Relaxed structures: HfTi3Mn2

Films of HfTi3Mn2 with (101) faces were cut to different thicknesses. Each has the bulk's composition, and bare surfaces. Indices refer to the conventional cell of the ordered crystal (P4/mmm). The in-plane lattice was held at the bulk's, and all atoms relaxed.

HfTi3Mn2 (P4/mmm), relaxed in PBEsol:
{"group": "P4/mmm", "cell": {"a": 2.99, "c": 9.915}, "sites": [["Hf", "1a", 0, 0, 0], ["Mn", "2g", 0, 0, 0.3486], ["Ti", "1d", 0.5, 0.5, 0.5], ["Ti", "2h", 0.5, 0.5, 0.2141]]}

The (101) surface of HfTi3Mn2 (P4/mmm), 5.7 Å film, spin-polarized, relaxed in PBEsol (doubtful):
12
Lattice="10.356 0 0 0 2.9897 0 0 0 17.858" pbc="T T F"
Mn 6.441 0 6.68
Ti 1.669 1.495 6.772
Hf 9.457 0 7.371
Ti 4.445 1.495 7.57
Mn 2.466 0 8.448
Ti 7.231 1.495 8.529
Ti 0.536 1.495 9.329
Mn 5.301 0 9.41
Ti 3.322 1.495 10.288
Hf 8.666 0 10.487
Ti 6.098 1.495 11.086
Mn 1.325 0 11.178

The (101) surface of HfTi3Mn2 (P4/mmm), 5.7 Å film, spin-polarized, relaxed in r2SCAN (doubtful):
12
Lattice="10.5062 0 0 0 3.0161 0 0 0 17.858" pbc="T T F"
Mn 6.592 0 6.404
Ti 1.682 1.508 6.731
Hf 9.588 0 7.417
Ti 4.465 1.508 7.549
Mn 2.51 0 8.444
Ti 7.262 1.508 8.531
Ti 0.618 1.508 9.327
Mn 5.369 0 9.414
Ti 3.414 1.508 10.309
Hf 8.798 0 10.441
Ti 6.198 1.508 11.127
Mn 1.287 0 11.454

The (101) surface of HfTi3Mn2 (P4/mmm), 8.6 Å film, spin-polarized, relaxed in PBEsol:
18
Lattice="10.356 0 0 0 2.9897 0 0 0 20.7204" pbc="T T F"
Mn 6.4 0 6.644
Ti 1.647 1.495 6.815
Hf 9.572 0 7.412
Ti 4.408 1.495 7.587
Ti 7.123 1.495 8.431
Mn 2.436 0 8.458
Mn 5.309 0 9.336
Ti 0.655 1.495 9.451
Hf 8.63 0 10.36
Ti 3.452 1.495 10.36
Ti 6.248 1.495 11.27
Mn 1.595 0 11.384
Mn 4.467 0 12.262
Ti 10.137 1.495 12.29
Ti 2.496 1.495 13.134
Hf 7.688 0 13.309
Ti 5.257 1.495 13.905
Mn 0.504 0 14.076

The (101) surface of HfTi3Mn2 (P4/mmm), 11.4 Å film, spin-polarized, relaxed in PBEsol:
24
Lattice="10.356 0 0 0 2.9897 0 0 0 23.5828" pbc="T T F"
Mn 6.416 0 6.64
Ti 1.602 1.495 6.801
Hf 9.518 0 7.421
Ti 4.38 1.495 7.575
Mn 2.391 0 8.427
Ti 7.107 1.495 8.457
Mn 5.25 0 9.303
Ti 0.613 1.495 9.447
Hf 8.668 0 10.379
Ti 3.381 1.495 10.367
Ti 6.089 1.495 11.228
Mn 1.58 0 11.355
Mn 4.46 0 12.228
Ti 10.308 1.495 12.354
Hf 7.729 0 13.204
Ti 2.66 1.495 13.216
Ti 5.428 1.495 14.135
Mn 0.791 0 14.279
Ti 9.289 1.495 15.125
Mn 3.649 0 15.156
Ti 1.66 1.495 16.008
Hf 6.879 0 16.162
Ti 4.439 1.495 16.781
Mn 9.98 0 16.942
